Crystal record: Co2Pd2Cu (I4mm)

Co2Pd2Cu was built from Co2Pd2Ni (I4mm; itself made from Co by substitution) by replacing Ni by Cu.

The geometry is from PBEsol (VASP, 500 eV cutoff) under symmetry constraints. Single-point runs followed with the hybrid HSE06 (our DFT code).

Computing times, on virtual CPUs of a shared AMD EPYC server
Method | k-points | One run
PBEsol (VASP) | 15×15×15 | not given
r2SCAN (our DFT code) | 15×15×15 | 2.2 min on 2 CPUs
HSE06 (our DFT code) | 12×12×12 | 3 min on 16 CPUs
PBEsol+DMFT (w2dynamics) | 14×14×14 | not given
One run is the wall time to compute the 5-atom cell from scratch, at fixed geometry with those k-points, plus any analysis of its bands, orbitals and charges, which differs between methods. DMFT's k-points and times are for primitive cells, which can have fewer atoms, and one run covers its bands and all the iterations of its loop.

In a related crystal, the magnetocrystalline anisotropy (positive for an easy axis) still moved with levels on about a quarter more k-points along each axis than its usual fine mesh. The anisotropy is the energy with the spins across an axis, as a mean over such directions, less that with them along it. Here that axis is the crystal's main axis of symmetry. It is the spin-orbit part alone, with no dipolar or shape energy, for a perfectly ordered crystal at 0 K, from the magnetic force theorem on a finer k-mesh than the one listed (in the first method, 24×24×24). In tests on 17 metals, PBEsol gave the measured sign for 16, but came within a factor of two for only 10. HSE06 tends to make a metal's bands too wide and its moments too large, so a GGA is often nearer to measurement. Bulk Co2Pd2Cu was computed with parallel spins. At its relaxed geometry under PBEsol, the lower of two antiparallel starts ends within 15 meV per magnetic atom, so the true order is left open.

The crystal is tetragonal (I4mm). Its primitive cell in extended XYZ format, in Å:
5
Lattice="0 -2.6434 0 -2.6434 0 0 1.3217 -1.3217 -8.8326" pbc="T T T"
Co 0 -2.643 -0.076
Co -1.322 -1.322 -1.544
Cu 0 -2.643 -7.247
Pd 0 -2.643 -3.37
Pd -1.322 -1.322 -5.428

Property | PBEsol | HSE06
Formation energy (eV/atom) | 0.035 | n/a
Spin moment per atom (μB) | 0.75 | 0.85
Volume per atom (Å³) | 12.34 | n/a
Magnetocrystalline anisotropy (positive for an easy axis), in meV/atom | −0.082 | n/a

It has no band gap in PBEsol, and the states at the Fermi level are mainly Co d and Pd d. It has none in HSE06 either. r2SCAN in our DFT code disagrees on the magnetocrystalline anisotropy (positive for an easy axis), giving 0.098 meV/atom. Dynamical mean-field theory (PBEsol+DMFT in w2dynamics; U = 7.3 eV and J = 0.88 eV on Co d; U = 5.1 eV and J = 0.7 eV on Pd d) describes the paramagnet at 600 K. Such results depend on U and J. The paramagnet is a metal whose quasiparticles are damped, so its mass enhancement is rough. It has a mass enhancement of 3.3 and unscreened d moments of up to 1.3 μB.

At 0 K, PBEsol in our DFT code finds no imaginary vibration at the zone centre. In PBEsol it is unstable against its elements.